Relaxed structures: Au5In

One point defect at a time was put into Au5In: Au vacancy (site 2 of 3); In-on-Au antisite (site 2 of 3). The perfect cell has 36 atoms. Its lattice was held, and the atoms relaxed.

Au5In (P2/m), relaxed in r2SCAN+D4:
{"group": "P2/m", "cell": {"a": 4.133, "b": 4.142, "c": 6.567, "beta": 107.33}, "sites": [["Au", "1a", 0, 0, 0], ["Au", "2m", 0.3303, 0, 0.6621], ["Au", "2n", 0.1652, 0.5, 0.3291], ["In", "1e", 0.5, 0.5, 0]]}

A neutral Au vacancy (site 2 of 3) in Au5In (P2/m), 36-atom cell, relaxed in r2SCAN:
35
Lattice="0 8.2905 0 6.1201 -4.1452 -6.3465 -6.3488 4.1452 -6.254" pbc="T T T"
Au -0.226 0 -12.561
Au 1.87 4.145 -10.475
Au 1.838 0 -10.407
Au -0.187 2.024 -10.439
Au -2.249 4.145 -10.442
Au -0.187 6.267 -10.439
Au -2.21 8.29 -10.377
Au 1.91 2.047 -8.387
Au -0.159 4.145 -8.435
Au 1.91 6.243 -8.387
Au -2.217 2.045 -8.348
Au -2.217 6.246 -8.348
In -0.118 2.011 -6.386
In -0.118 6.279 -6.386
In 4.054 -2.074 -6.312
Au 1.93 0 -6.349
In 4.054 2.074 -6.312
Au -2.207 4.145 -6.309
Au 1.97 4.145 -6.346
Au -2.156 8.29 -6.314
In -4.283 6.22 -6.246
In -4.283 10.361 -6.246
Au -0.076 4.145 -4.251
Au -0.07 0 -4.192
Au -2.17 2.072 -4.22
Au 2.023 2.076 -4.25
Au -2.17 6.218 -4.22
Au 2.023 6.214 -4.25
Au 2.043 4.145 -2.151
Au 1.999 0 -2.136
Au -0.039 2.093 -2.103
Au -2.124 4.145 -2.128
Au -0.039 6.197 -2.103
Au -2.077 8.29 -2.107
Au -0.004 4.145 -0.013

A neutral Au vacancy (site 2 of 3) in Au5In (P2/m), 36-atom cell, relaxed in PBEsol:
35
Lattice="0 8.2261 0 6.044 -4.1131 -6.281 -6.2887 4.1131 -6.2076" pbc="T T T"
Au -0.243 0 -12.457
Au 1.831 4.113 -10.37
Au 1.816 0 -10.315
Au -0.199 2.001 -10.341
Au -2.234 4.113 -10.341
Au -0.199 6.225 -10.341
Au -2.217 8.226 -10.295
Au -0.169 4.113 -8.359
Au -2.219 2.031 -8.282
Au 1.891 2.033 -8.315
Au -2.219 6.195 -8.282
Au 1.891 6.193 -8.315
Au 1.928 0 -6.281
Au 6.042 0 -6.279
In -0.126 1.983 -6.337
Au -2.178 4.113 -6.255
Au 1.924 4.113 -6.289
In -0.126 6.244 -6.337
Au -2.17 8.226 -6.256
In 4.002 -2.063 -6.247
In 4.002 2.063 -6.247
In -4.248 6.165 -6.194
In -4.248 10.287 -6.194
Au -0.075 0 -4.158
Au -2.144 2.056 -4.188
Au 1.987 2.06 -4.209
Au -0.081 4.113 -4.198
Au -2.144 6.17 -4.188
Au 1.987 6.166 -4.209
Au 1.977 0 -2.123
Au -0.042 2.073 -2.083
Au -2.093 4.113 -2.114
Au 2.006 4.113 -2.131
Au -0.042 6.153 -2.083
Au -2.062 8.226 -2.101

A neutral Au vacancy (site 2 of 3) in Au5In (P2/m), 36-atom cell, relaxed in r2SCAN+D4:
35
Lattice="0 8.2842 0 6.0637 -4.1421 -6.2929 -6.3346 4.1421 -6.2439" pbc="T T T"
Au -0.266 0 -12.5
Au -0.22 2.02 -10.387
Au -2.272 4.142 -10.397
Au 1.825 4.142 -10.418
Au -0.22 6.264 -10.387
Au 1.793 0 -10.348
Au -2.235 8.284 -10.336
Au -0.189 4.142 -8.389
Au -2.233 2.04 -8.313
Au 1.869 2.044 -8.341
Au -2.233 6.244 -8.313
Au 1.869 6.24 -8.341
In -0.14 2.009 -6.353
In -0.14 6.275 -6.353
In 4.009 -2.072 -6.266
Au 1.897 0 -6.312
In 4.009 2.072 -6.266
Au -2.219 4.142 -6.282
Au 1.936 4.142 -6.309
Au -2.163 8.284 -6.292
In -4.281 6.216 -6.229
In -4.281 10.352 -6.229
Au -0.082 0 -4.171
Au -2.169 2.069 -4.207
Au 1.997 2.075 -4.22
Au -0.091 4.142 -4.231
Au -2.169 6.215 -4.207
Au 1.997 6.209 -4.22
Au 1.984 0 -2.116
Au -0.047 2.091 -2.092
Au -2.117 4.142 -2.122
Au 2.02 4.142 -2.128
Au -0.047 6.194 -2.092
Au -2.076 8.284 -2.1
Au -0.006 4.142 -0.008

A neutral In-on-Au antisite (site 2 of 3) in Au5In (P2/m), 36-atom cell, relaxed in r2SCAN:
36
Lattice="0 8.2905 0 6.1201 -4.1452 -6.3465 -6.3488 4.1452 -6.254" pbc="T T T"
Au -0.191 2.097 -10.565
Au -0.191 6.193 -10.565
Au 1.9 4.145 -10.474
Au -2.27 4.145 -10.442
In -0.166 8.29 -8.591
Au 3.971 0 -8.455
Au -2.198 2.063 -8.352
Au 1.879 2.06 -8.378
Au -0.155 4.145 -8.409
Au -2.198 6.228 -8.352
Au 1.879 6.231 -8.378
Au -4.283 8.29 -8.395
In 4.025 -2.036 -6.348
Au 1.855 0 -6.32
In 4.025 2.036 -6.348
Au -2.226 4.145 -6.313
Au 1.998 4.145 -6.342
In -4.251 6.257 -6.282
Au -2.064 8.29 -6.292
In -4.251 10.324 -6.282
In -0.11 2.159 -6.188
In -0.11 6.131 -6.188
Au 4.057 4.145 -4.267
Au -2.185 2.063 -4.192
Au 2.032 2.061 -4.226
Au -4.211 4.145 -4.199
Au -2.185 6.227 -4.192
Au 2.032 6.23 -4.226
Au -0.071 0 -4.114
Au -0.072 4.145 -4.118
Au 2.034 0 -2.131
Au -0.039 2.087 -2.07
Au -0.039 6.204 -2.07
Au -2.116 8.29 -2.102
Au 0 0 -0.032
Au 0.002 4.145 -0.013

A neutral In-on-Au antisite (site 2 of 3) in Au5In (P2/m), 36-atom cell, relaxed in PBEsol:
36
Lattice="0 8.2261 0 6.044 -4.1131 -6.281 -6.2887 4.1131 -6.2076" pbc="T T T"
Au -0.204 2.08 -10.463
Au -0.204 6.146 -10.463
Au -2.258 4.113 -10.351
Au 1.861 4.113 -10.376
In -0.178 8.226 -8.492
Au 1.859 2.05 -8.306
Au -2.197 2.053 -8.285
Au -0.166 4.113 -8.346
Au -2.197 6.173 -8.285
Au 1.859 6.176 -8.306
In 3.976 -2.028 -6.284
Au 1.854 0 -6.256
In 3.976 2.028 -6.284
Au -2.203 4.113 -6.258
Au 1.958 4.113 -6.28
In -4.218 6.2 -6.23
Au -2.082 8.226 -6.232
In -4.218 10.252 -6.23
In -0.118 2.134 -6.145
In -0.118 6.092 -6.145
Au 2 2.048 -4.184
Au -2.162 2.051 -4.156
Au -4.173 4.113 -4.155
Au 4.009 4.113 -4.211
Au -2.162 6.175 -4.156
Au 2 6.178 -4.184
Au -0.077 0 -4.094
Au -0.076 4.113 -4.083
Au 2.002 0 -2.116
Au -0.041 2.067 -2.058
Au -2.125 4.113 -2.096
Au 2.037 4.113 -2.122
Au -0.041 6.159 -2.058
Au -2.089 8.226 -2.093
Au 0 0 -0.022
Au 0.001 4.113 -0.017

A neutral In-on-Au antisite (site 2 of 3) in Au5In (P2/m), 36-atom cell, relaxed in r2SCAN+D4:
36
Lattice="0 8.2842 0 6.0637 -4.1421 -6.2929 -6.3346 4.1421 -6.2439" pbc="T T T"
Au -0.226 2.094 -10.509
Au -0.226 6.19 -10.509
Au -2.291 4.142 -10.403
Au 1.854 4.142 -10.42
In -0.2 8.284 -8.537
Au 3.919 0 -8.394
Au -0.183 4.142 -8.368
Au -4.288 8.284 -8.365
Au -2.217 2.064 -8.318
Au 1.837 2.059 -8.329
Au -2.217 6.221 -8.318
Au 1.837 6.225 -8.329
In 3.982 -2.037 -6.303
Au 1.831 0 -6.281
In 3.982 2.037 -6.303
Au -2.232 4.142 -6.286
Au 1.961 4.142 -6.297
In -4.248 6.249 -6.264
Au -2.075 8.284 -6.265
In -4.248 10.319 -6.264
In -0.13 2.155 -6.161
In -0.13 6.13 -6.161
Au -2.187 2.063 -4.176
Au 2.006 2.059 -4.197
Au -4.206 4.142 -4.189
Au 4.022 4.142 -4.23
Au -2.187 6.221 -4.176
Au 2.006 6.225 -4.197
Au -0.083 0 -4.098
Au -0.084 4.142 -4.102
Au 2.016 0 -2.112
Au -0.046 2.085 -2.062
Au -0.046 6.199 -2.062
Au -2.114 8.284 -2.098
Au -0.001 0 -0.032
Au 0.003 4.142 -0.014
